Relaxed structures: ZnWF6

In ZnWF6, one W atom in 4 was replaced by Cr, Fe or Nb. All runs used one cell of 32 atoms, in which the atoms and the lattice relaxed.

Cr substituting for W in ZnWF6 (R-3), 1 in 4, spin-polarized, relaxed in r2SCAN:
{"group": "R-3", "cell": {"a": 10.133, "c": 13.949}, "sites": [["Cr", "3b", 0, 0, 0.5], ["F", "18f", 0.0034, 0.1822, 0.7556], ["F", "18f", 0.0077, 0.6492, 0.4117], ["F", "18f", 0.0137, 0.8456, 0.9154], ["F", "18f", 0.034, 0.1695, 0.4199], ["W", "9d", 0, 0.5, 0.5], ["Zn", "3a", 0, 0, 0], ["Zn", "9e", 0, 0.5, 0]]}

Cr substituting for W in ZnWF6 (R-3), 1 in 4, spin-polarized, relaxed in PBEsol:
{"group": "R-3", "cell": {"a": 10.331, "c": 13.861}, "sites": [["Cr", "3b", 0, 0, 0.5], ["F", "18f", 0.0021, 0.1885, 0.7571], ["F", "18f", 0.0129, 0.648, 0.4103], ["F", "18f", 0.02, 0.8507, 0.9155], ["F", "18f", 0.0415, 0.1687, 0.4197], ["W", "9d", 0, 0.5, 0.5], ["Zn", "3a", 0, 0, 0], ["Zn", "9e", 0, 0.5, 0]]}

Cr substituting for W in ZnWF6 (R-3), 1 in 4, spin-polarized, relaxed in HSE06:
{"group": "R-3", "cell": {"a": 10.659, "c": 13.819}, "sites": [["Cr", "3b", 0, 0, 0.5], ["F", "18f", 0.0004, 0.1996, 0.7593], ["F", "18f", 0.0206, 0.7131, 0.7423], ["F", "18f", 0.0294, 0.8607, 0.9147], ["F", "18f", 0.0555, 0.168, 0.4195], ["W", "9d", 0, 0.5, 0.5], ["Zn", "3a", 0, 0, 0], ["Zn", "9e", 0, 0.5, 0]]}

Fe substituting for W in ZnWF6 (R-3), 1 in 4, spin-polarized, relaxed in r2SCAN:
{"group": "R-3", "cell": {"a": 10.187, "c": 13.963}, "sites": [["F", "18f", 0.004, 0.1836, 0.7555], ["F", "18f", 0.0091, 0.6497, 0.4123], ["F", "18f", 0.0155, 0.8472, 0.9155], ["F", "18f", 0.0354, 0.1708, 0.4191], ["Fe", "3b", 0, 0, 0.5], ["W", "9d", 0, 0.5, 0.5], ["Zn", "3a", 0, 0, 0], ["Zn", "9e", 0, 0.5, 0]]}

Fe substituting for W in ZnWF6 (R-3), 1 in 4, spin-polarized, relaxed in PBEsol:
{"group": "R-3", "cell": {"a": 10.427, "c": 13.903}, "sites": [["F", "18f", 0.0049, 0.1899, 0.7576], ["F", "18f", 0.0137, 0.6477, 0.4123], ["F", "18f", 0.0232, 0.8537, 0.9154], ["F", "18f", 0.045, 0.1732, 0.4172], ["Fe", "3b", 0, 0, 0.5], ["W", "9d", 0, 0.5, 0.5], ["Zn", "3a", 0, 0, 0], ["Zn", "9e", 0, 0.5, 0]]}

Fe substituting for W in ZnWF6 (R-3), 1 in 4, spin-polarized, relaxed in HSE06:
{"group": "R-3", "cell": {"a": 10.74, "c": 13.831}, "sites": [["F", "18f", 0.0007, 0.2022, 0.7594], ["F", "18f", 0.0203, 0.7156, 0.7428], ["F", "18f", 0.0322, 0.8633, 0.9148], ["F", "18f", 0.0584, 0.169, 0.4186], ["Fe", "3b", 0, 0, 0.5], ["W", "9d", 0, 0.5, 0.5], ["Zn", "3a", 0, 0, 0], ["Zn", "9e", 0, 0.5, 0]]}

Nb substituting for W in ZnWF6 (R-3), 1 in 4, relaxed in r2SCAN:
{"group": "R-3", "cell": {"a": 10.079, "c": 14.197}, "sites": [["F", "18f", 0.003, 0.683, 0.751], ["F", "18f", 0.0046, 0.1839, 0.7498], ["F", "18f", 0.014, 0.1644, 0.4177], ["F", "18f", 0.0175, 0.8469, 0.9161], ["Nb", "3b", 0, 0, 0.5], ["W", "9d", 0, 0.5, 0.5], ["Zn", "3a", 0, 0, 0], ["Zn", "9e", 0, 0.5, 0]]}

Nb substituting for W in ZnWF6 (R-3), 1 in 4, relaxed in PBEsol:
{"group": "R-3", "cell": {"a": 10.272, "c": 14.084}, "sites": [["F", "18f", 0.0036, 0.6882, 0.7515], ["F", "18f", 0.0047, 0.1889, 0.7506], ["F", "18f", 0.0195, 0.1639, 0.4177], ["F", "18f", 0.0223, 0.8514, 0.9157], ["Nb", "3b", 0, 0, 0.5], ["W", "9d", 0, 0.5, 0.5], ["Zn", "3a", 0, 0, 0], ["Zn", "9e", 0, 0.5, 0]]}
